Crystal record: GaAl6P4As3 (R3m)

The starting structure is that of AlP (F-43m), with 1/7 of the Al replaced by Ga and 3/7 of the P replaced by As in one ordered arrangement.

Method
Structure relaxed by r2SCAN in the program VASP. Also run on that structure: G0W0@PBE (VASP). Relaxed separately: PBEsol (VASP).

Computing times, on virtual CPUs of a shared Intel Xeon server
Method | k-points | One run
r2SCAN (VASP) | 7×7×7 | 4 min on 6 CPUs
PBEsol (VASP) | 7×7×7 | 4 min on 2 CPUs
LAK (VASP) | 7×7×7 | 59 min on 2 CPUs
PBEsol0 (VASP) | 4×4×4 | 11 min on 16 CPUs
HSE06 (VASP) | 4×4×4 | 20 min on 16 CPUs
G0W0@PBE (VASP) | 4×4×4 | 59 min on 16 CPUs
evGW0@r2SCAN (VASP) | 3×3×3 | 31 min on 16 CPUs
One run is the wall time to compute the 14-atom cell from scratch, at fixed geometry with those k-points, plus any analysis of its bands, orbitals and charges, which differs between methods.

The G0W0@PBE gap is rough, as its basis and k-mesh aren't fully converged. The formation energy's elemental references include orthorhombic P.

Structure
Trigonal, R3m (No. 160, hexagonal axes), with a = 3.929 Å, c = 67.385 Å
Al 3a (0, 0, 0.0004), 3a (0, 0, 0.7163), 3a (0, 0, 0.1425), 3a (0, 0, 0.8556), 3a (0, 0, 0.5714), 3a (0, 0, 0.2846)
P 3a (0, 0, 0.3941), 3a (0, 0, 0.1073), 3a (0, 0, 0.8204), 3a (0, 0, 0.2494)
Ga 3a (0, 0, 0.4293)
As 3a (0, 0, 0.6798), 3a (0, 0, 0.5350), 3a (0, 0, 0.9640)

Stability
At 0 K, the machine-learned potential PET-MAD-S 1.6 finds no imaginary vibration in a supercell of 56 atoms.

Properties
Band gap (eV): r2SCAN gives 1.70, G0W0@PBE gives 1.97, PBEsol gives 1.23
Formation energy (eV/atom): r2SCAN gives −0.656, PBEsol gives −0.480
Volume per atom (Å³): r2SCAN gives 21.45, PBEsol gives 21.44
Harmonic-mean electron mass (m_e): r2SCAN gives 0.325, PBEsol gives 0.320
Harmonic-mean hole mass (m_e): r2SCAN gives 0.36, PBEsol gives 0.33

In r2SCAN the gap is indirect; the valence edge is mainly As p. The self-consistent evGW0@r2SCAN in the program VASP gives a band gap of 2.29 eV. The hybrid PBEsol0 in the program VASP disagrees on the band gap, giving 2.67 eV.